Relaxed structures: La6SnO12

One point defect at a time was put into La6SnO12: O vacancy (next to 1 Sn); La interstitial. The perfect cell has 38 atoms. Its lattice was held, and the atoms relaxed.

La6SnO12 (R-3), relaxed in r2SCAN:
{"group": "R-3", "cell": {"a": 10.431, "c": 9.873}, "sites": [["La", "18f", 0.0516, 0.2587, 0.6538], ["O", "18f", 0.0385, 0.227, 0.4041], ["O", "18f", 0.0419, 0.1915, 0.8941], ["Sn", "3a", 0, 0, 0]]}

A neutral O vacancy (next to 1 Sn) in La6SnO12 (R-3), 38-atom cell, relaxed in r2SCAN:
37
Lattice="-5.2157 3.0113 -6.5821 0 6.0226 6.5821 5.2157 3.0113 -6.5821" pbc="T T T"
O -1.385 4.256 -9.193
O 2.183 5.729 -9.152
O -0.808 8.091 -9.216
O 0.818 3.979 -7.25
O -2.096 6.343 -7.258
O 1.383 7.764 -7.283
La -0.821 8.405 -6.9
La -1.577 4.125 -6.701
La 2.459 5.562 -6.704
Sn -0.034 12.003 -6.555
O 3.412 3.355 -5.525
O -4.013 4.307 -5.474
O 0.482 10.207 -5.513
O 1.721 5.667 -4.367
O -1.175 4.673 -4.324
La 3.555 7.187 -3.477
La -0.819 2.32 -3.409
La -2.959 8.662 -3.335
La 2.824 3.419 -3.167
La -3.58 4.925 -3.177
Sn 0.068 5.834 -3.156
La 0.88 9.872 -3.098
O -1.714 6.56 -2.427
O 1.078 7.461 -2.403
O 0.636 4.212 -2.141
O 3.948 7.68 -1.105
O -0.555 1.69 -1.038
O -3.468 8.623 -0.996
La -2.44 6.498 0.137
La 1.609 7.88 0.129
La 0.861 3.63 0.184
O -1.351 4.341 0.655
O -0.77 8.051 0.68
O 2.297 5.647 0.777
O 0.745 4.002 2.615
O -2.18 6.404 2.571
O 1.356 7.742 2.582

A neutral O vacancy (next to 1 Sn) in La6SnO12 (R-3), 38-atom cell, relaxed in PBEsol:
37
Lattice="-5.1754 2.988 -6.5307 0 5.976 6.5307 5.1754 2.988 -6.5307" pbc="T T T"
O -1.378 4.227 -9.118
O 2.168 5.682 -9.077
O -0.795 8.031 -9.141
O 0.807 3.948 -7.196
O -2.083 6.3 -7.209
O 1.377 7.7 -7.23
La -0.815 8.337 -6.843
La -1.567 4.093 -6.652
La 2.441 5.52 -6.653
Sn -0.034 11.911 -6.504
O 3.364 3.333 -5.481
O 0.486 10.104 -5.468
O -3.967 4.293 -5.433
O -1.183 4.625 -4.294
O 1.733 5.617 -4.33
La 3.529 7.131 -3.45
La -0.814 2.304 -3.386
La -2.929 8.593 -3.315
La 2.8 3.395 -3.141
La -3.552 4.889 -3.15
Sn 0.067 5.791 -3.131
La 0.875 9.793 -3.071
O -1.721 6.517 -2.402
O 1.08 7.421 -2.379
O 0.635 4.154 -2.129
O 3.901 7.603 -1.097
O -0.56 1.699 -1.03
O -3.421 8.555 -0.991
La -2.423 6.448 0.137
La 1.595 7.819 0.129
La 0.856 3.605 0.185
O -1.344 4.311 0.654
O -0.763 7.993 0.68
O 2.277 5.599 0.773
O -2.165 6.358 2.549
O 0.737 3.972 2.593
O 1.35 7.68 2.557

A neutral La interstitial in La6SnO12 (R-3), 38-atom cell, relaxed in r2SCAN:
{"group": "R3", "cell": {"a": 10.431, "c": 19.746}, "sites": [["La", "3a", 0, 0, 0.6366], ["La", "9b", 0.0248, 0.4247, 0.3466], ["La", "9b", 0.0535, 0.2585, 0.1778], ["La", "9b", 0.1147, 0.7038, 0.9916], ["La", "9b", 0.1274, 0.716, 0.4923], ["O", "9b", 0.0298, 0.2226, 0.3013], ["O", "9b", 0.0369, 0.183, 0.554], ["O", "9b", 0.0383, 0.2348, 0.7972], ["O", "9b", 0.0621, 0.1903, 0.0574], ["O", "9b", 0.1415, 0.7038, 0.8695], ["O", "9b", 0.1536, 0.6962, 0.3641], ["O", "9b", 0.1752, 0.7, 0.1093], ["O", "9b", 0.191, 0.7153, 0.612], ["Sn", "3a", 0, 0, 0.4846], ["Sn", "3a", 0, 0, 0.9994]]}

A neutral La interstitial in La6SnO12 (R-3), 38-atom cell, relaxed in PBEsol:
{"group": "R3", "cell": {"a": 10.351, "c": 19.592}, "sites": [["La", "3a", 0, 0, 0.6362], ["La", "9b", 0.0266, 0.4256, 0.3464], ["La", "9b", 0.0529, 0.2582, 0.1779], ["La", "9b", 0.1146, 0.7041, 0.9914], ["La", "9b", 0.1272, 0.7155, 0.492], ["O", "9b", 0.03, 0.2222, 0.3012], ["O", "9b", 0.0372, 0.1849, 0.5546], ["O", "9b", 0.0388, 0.2349, 0.797], ["O", "9b", 0.0627, 0.1925, 0.0576], ["O", "9b", 0.142, 0.7044, 0.8696], ["O", "9b", 0.1545, 0.6975, 0.3643], ["O", "9b", 0.1732, 0.7005, 0.1096], ["O", "9b", 0.1887, 0.7152, 0.6119], ["Sn", "3a", 0, 0, 0.4842], ["Sn", "3a", 0, 0, 0.9994]]}
